Crystal record: Mn2Co4SiSb (R-3m)

This crystal was derived from Mn2Co4GeSb (R-3m; itself made from MnCo2Sb by substitution) by replacing Ge by Si.

How was it computed?
Structure relaxed by LDA in the program GPAW. Relaxed separately: the machine-learned potential PET-OMat-S and rVV10 (VASP).

Computing times, on virtual CPUs of a shared server
Method | k-points | One run
LDA (GPAW) | 10×10×10 | 9.2 min on 8 CPUs
rVV10 (VASP) | 10×10×10 | not given
PET-OMat-S | n/a | under 1 s on 1 CPU
One run is the wall time to compute the 8-atom cell from scratch, at fixed geometry with those k-points, plus any analysis of its bands, orbitals and charges, which differs between methods.

The density of states is a broadened average over interpolated bands, and can be 20% or more from the value at the Fermi level itself. The formation energy's elemental references include antiferromagnetic fcc Mn. The spins were started parallel, and another order may lie lower.

What does the calculation predict?
Formation energy (eV/atom): LDA gives −0.182, PET-OMat-S gives −0.247, rVV10 gives −0.166
Spin moment per atom (μB): LDA gives 1.23, rVV10 gives 1.37
Volume per atom (Å³): LDA gives 11.49, PET-OMat-S gives 12.36, rVV10 gives 12.57
Bulk modulus (GPa): PET-OMat-S gives 178
Density of states at E_F (states/eV per atom): LDA gives 0.77, rVV10 gives 0.32

It has no band gap in LDA, and the states at the Fermi level are mainly Co d and Mn d.

What is known of its stability?
At 0 K, PET-OMat-S finds no imaginary vibration in a supercell of 32 atoms.

Where are the atoms?
Trigonal, R-3m (No. 166, hexagonal axes), with a = 4.005 Å, c = 19.856 Å
Mn 6c (0, 0, 0.2472)
Co 6c (0, 0, 0.3829), 6c (0, 0, 0.1292)
Si 3b (0, 0, 1/2)
Sb 3a (0, 0, 0)